Computed properties of RbCrTeS (Cm)

This crystal was derived from RbCrSe2 (R3m) by replacing Se by S, then replacing 50% of the S by Te in an ordered pattern.

We optimised the atoms and lattice with plane-wave HSE06 in our DFT code, keeping the symmetry. For comparison we relaxed it with r2SCAN (our DFT code).

Computing times, on virtual CPUs of a shared AMD EPYC server
Method | k-points | One run
HSE06 (our DFT code) | 3×3×2 | 3.6 min on 2 CPUs
r2SCAN (our DFT code) | 5×5×4 | 3.5 min on 2 CPUs
SCAN (VASP) | 5×5×4 | not given
HSE12 (our DFT code) | 3×3×2 | 3.4 min on 2 CPUs
PBEsol+DMFT (w2dynamics) | 6×6×4 | not given
One run is the wall time to compute the 12-atom cell from scratch, at fixed geometry with those k-points, plus any analysis of its bands, orbitals and charges, which differs between methods. Semilocal runs correct the energies, forces and stresses of HSE06 (our DFT code) and HSE12 (our DFT code) for a coarse k-mesh, and a single run's time leaves them out. DMFT's k-points and times are for primitive cells, which can have fewer atoms, and one run covers its bands and all the iterations of its loop.

Spin-orbit coupling is left out of the properties listed below, though the crystal holds Te. The formation energy's elemental references include the S8 molecule. The HSE06 k-mesh is coarse, which can put its gap about 0.05 eV off. Bulk RbCrTeS was computed with parallel spins. At its relaxed geometry under PBEsol, the lower of two antiparallel starts ends about 50 meV per magnetic atom higher, and no other order was tried.

The crystal is monoclinic (Cm). Its primitive cell in extended XYZ format, in Å:
12
Lattice="-0.021 5.8814 -3.3892 -0.0419 5.887 3.3988 7.9998 -2.0042 -1.1572" pbc="T T T"
Cr 4.11 -0.232 -0.134
Cr 4.087 3.99 0.061
Cr 4.066 7.929 0.036
Te 5.509 1.879 1.085
Te 2.6 5.896 -1.179
Te 2.621 1.921 -1.092
S 5.283 5.899 1.101
S 5.304 3.897 -2.23
S 2.867 3.847 2.221
Rb 7.867 5.746 -1.075
Rb 7.77 -1.839 -1.062
Rb 7.888 1.936 -1.274

At 0 K, HSE06 finds no imaginary vibration at the zone centre. Its HSE06 energy of mixing from RbCrS2 and RbCrTe2 in the R3m structure is +63 meV/atom.

Property | Method and value
Band gap (eV) | HSE06 gives 1.40, r2SCAN gives 1.06
Formation energy (eV/atom) | HSE06 gives −0.915, r2SCAN gives −0.949
Spin moment per atom (μB) | HSE06 gives 0.75, r2SCAN gives 0.75
Volume per atom (Å³) | HSE06 gives 26.58, r2SCAN gives 26.64

HLE16 in the program VASP disagrees on the band gap, giving 0.28 eV. OptB86b-vdW+U in the program VASP disagrees on the band gap, giving 0.65 eV. Dynamical mean-field theory (PBEsol+DMFT in w2dynamics; U = 4.5 eV and J = 0.7 eV on Cr d; a static U of 3 eV on S p and 2 eV on Te p) describes the paramagnet at 600 K. Such results depend on U and J, and a gap is typically 0.6 eV off. The paramagnet is an insulator, whose states are 29% Cr d just below the gap and 47% just above. It has a gap of about 1.0 eV and unscreened d moments of up to 3.3 μB.